Relaxed structures: PtSn

In PtSn, one Sn atom in 16 was replaced by Co, Ag or Au. All runs used one cell of 32 atoms, in which the atoms and the lattice relaxed.

Co substituting for Sn in PtSn (P63/mmc), 1 in 16, spin-polarized, relaxed in PBEsol:
{"group": "P-6m2", "cell": {"a": 8.191, "c": 10.886}, "sites": [["Co", "1a", 0, 0, 0], ["Pt", "2h", "1/3", "2/3", 0.1262], ["Pt", "2h", "1/3", "2/3", 0.3745], ["Pt", "6n", 0.3241, 0.1621, 0.1219], ["Pt", "6n", 0.3343, 0.1671, 0.3744], ["Sn", "1b", 0, 0, 0.5], ["Sn", "2i", "2/3", "1/3", 0.2436], ["Sn", "3j", 0.001, 0.5005, 0], ["Sn", "3k", 0.5001, 0.0001, 0.5], ["Sn", "6n", 0.1652, 0.3303, 0.2473]]}

Co substituting for Sn in PtSn (P63/mmc), 1 in 16, spin-polarized, relaxed in r2SCAN:
{"group": "P-6m2", "cell": {"a": 8.226, "c": 10.955}, "sites": [["Co", "1a", 0, 0, 0], ["Pt", "2h", "1/3", "2/3", 0.1261], ["Pt", "2h", "1/3", "2/3", 0.3745], ["Pt", "6n", 0.3276, 0.1638, 0.1224], ["Pt", "6n", 0.3337, 0.1668, 0.3746], ["Sn", "1b", 0, 0, 0.5], ["Sn", "2i", "2/3", "1/3", 0.2464], ["Sn", "3j", 0.0016, 0.5008, 0], ["Sn", "3k", 0.0004, 0.5002, 0.5], ["Sn", "6n", 0.1652, 0.3303, 0.2469]]}

Ag substituting for Sn in PtSn (P63/mmc), 1 in 16, relaxed in PBEsol:
{"group": "P-6m2", "cell": {"a": 8.225, "c": 10.895}, "sites": [["Ag", "1a", 0, 0, 0], ["Pt", "2h", "1/3", "2/3", 0.1257], ["Pt", "2h", "1/3", "2/3", 0.3744], ["Pt", "6n", 0.332, 0.166, 0.3752], ["Pt", "6n", 0.3404, 0.1702, 0.1247], ["Sn", "1b", 0, 0, 0.5], ["Sn", "2i", "2/3", "1/3", 0.2525], ["Sn", "3j", 0.0017, 0.5008, 0], ["Sn", "3k", 0.0011, 0.5005, 0.5], ["Sn", "6n", 0.1649, 0.3298, 0.2456]]}

Ag substituting for Sn in PtSn (P63/mmc), 1 in 16, relaxed in r2SCAN:
{"group": "P-6m2", "cell": {"a": 8.253, "c": 10.968}, "sites": [["Ag", "1a", 0, 0, 0], ["Pt", "2h", "1/3", "2/3", 0.1256], ["Pt", "2h", "1/3", "2/3", 0.3745], ["Pt", "6n", 0.3318, 0.1659, 0.3753], ["Pt", "6n", 0.3418, 0.1709, 0.1249], ["Sn", "1b", 0, 0, 0.5], ["Sn", "2i", "2/3", "1/3", 0.2534], ["Sn", "3j", 0.0016, 0.5008, 0], ["Sn", "3k", 0.0012, 0.5006, 0.5], ["Sn", "6n", 0.1649, 0.3299, 0.2456]]}

Au substituting for Sn in PtSn (P63/mmc), 1 in 16, relaxed in PBEsol:
{"group": "P-6m2", "cell": {"a": 8.224, "c": 10.895}, "sites": [["Au", "1a", 0, 0, 0], ["Pt", "2h", "1/3", "2/3", 0.1258], ["Pt", "2h", "1/3", "2/3", 0.3749], ["Pt", "6n", 0.3327, 0.1663, 0.3751], ["Pt", "6n", 0.3378, 0.1689, 0.1246], ["Sn", "1b", 0, 0, 0.5], ["Sn", "2i", "2/3", "1/3", 0.2492], ["Sn", "3j", 0.0014, 0.5007, 0], ["Sn", "3k", 0.0003, 0.5002, 0.5], ["Sn", "6n", 0.1654, 0.3309, 0.2467]]}

Au substituting for Sn in PtSn (P63/mmc), 1 in 16, relaxed in r2SCAN:
{"group": "P-6m2", "cell": {"a": 8.252, "c": 10.967}, "sites": [["Au", "1a", 0, 0, 0], ["Pt", "2h", "1/3", "2/3", 0.1258], ["Pt", "2h", "1/3", "2/3", 0.375], ["Pt", "6n", 0.3326, 0.1663, 0.3751], ["Pt", "6n", 0.3388, 0.1694, 0.1249], ["Sn", "1b", 0, 0, 0.5], ["Sn", "2i", "2/3", "1/3", 0.2497], ["Sn", "3j", 0.0014, 0.5007, 0], ["Sn", "3k", 0.0003, 0.5001, 0.5], ["Sn", "6n", 0.1656, 0.3312, 0.2469]]}
